Relaxed structures: Cu2MnSnS4

In Cu2MnSnS4, every Sn atom was replaced by Ti, Hf, Pt or Pb. Each began in the structure of Cu2MnSnS4, and the atoms and the lattice relaxed within its symmetry.

Cu2MnSnS4 (I-42m), spin-polarized, relaxed in MS2 (GPAW):
{"group": "I-42m", "cell": {"a": 5.49, "c": 10.809}, "sites": [["Cu", "4d", 0, 0.5, 0.25], ["Mn", "2a", 0, 0, 0], ["S", "8i", 0.2478, 0.2478, 0.8656], ["Sn", "2b", 0, 0, 0.5]]}

Cu2MnSnS4 (I-42m), spin-polarized, relaxed in PBE (SIESTA):
{"group": "I-42m", "cell": {"a": 5.543, "c": 10.978}, "sites": [["Cu", "4d", 0, 0.5, 0.25], ["Mn", "2a", 0, 0, 0], ["S", "8i", 0.242, 0.242, 0.8656], ["Sn", "2b", 0, 0, 0.5]]}

Cu2MnTiS4 (I-42m), spin-polarized, not the ground state, relaxed in PBE (SIESTA):
{"group": "I-42m", "cell": {"a": 5.449, "c": 10.646}, "sites": [["Cu", "4d", 0, 0.5, 0.25], ["Mn", "2a", 0, 0, 0], ["S", "8i", 0.243, 0.243, 0.3731], ["Ti", "2b", 0, 0, 0.5]]}

Cu2MnHfS4 (I-42m), spin-polarized, not the ground state, relaxed in PBE (SIESTA):
{"group": "I-42m", "cell": {"a": 5.538, "c": 10.799}, "sites": [["Cu", "4d", 0, 0.5, 0.25], ["Hf", "2b", 0, 0, 0.5], ["Mn", "2a", 0, 0, 0], ["S", "8i", 0.249, 0.249, 0.8696]]}

Cu2MnPtS4 (I-42m), spin-polarized, relaxed in PBE (SIESTA) (doubtful):
{"group": "I-42m", "cell": {"a": 5.39, "c": 10.285}, "sites": [["Cu", "4d", 0, 0.5, 0.25], ["Mn", "2a", 0, 0, 0], ["Pt", "2b", 0, 0, 0.5], ["S", "8i", 0.2399, 0.2399, 0.876]]}

Cu2MnPbS4 (I-42m), spin-polarized, relaxed in MS2 (GPAW):
{"group": "I-42m", "cell": {"a": 5.644, "c": 10.59}, "sites": [["Cu", "4d", 0, 0.5, 0.25], ["Mn", "2a", 0, 0, 0], ["Pb", "2b", 0, 0, 0.5], ["S", "8i", 0.2182, 0.2182, 0.8569]]}

Cu2MnPbS4 (I-42m), spin-polarized, relaxed in PBE (SIESTA):
{"group": "I-42m", "cell": {"a": 5.698, "c": 10.699}, "sites": [["Cu", "4d", 0, 0.5, 0.25], ["Mn", "2a", 0, 0, 0], ["Pb", "2b", 0, 0, 0.5], ["S", "8i", 0.2116, 0.2116, 0.8581]]}
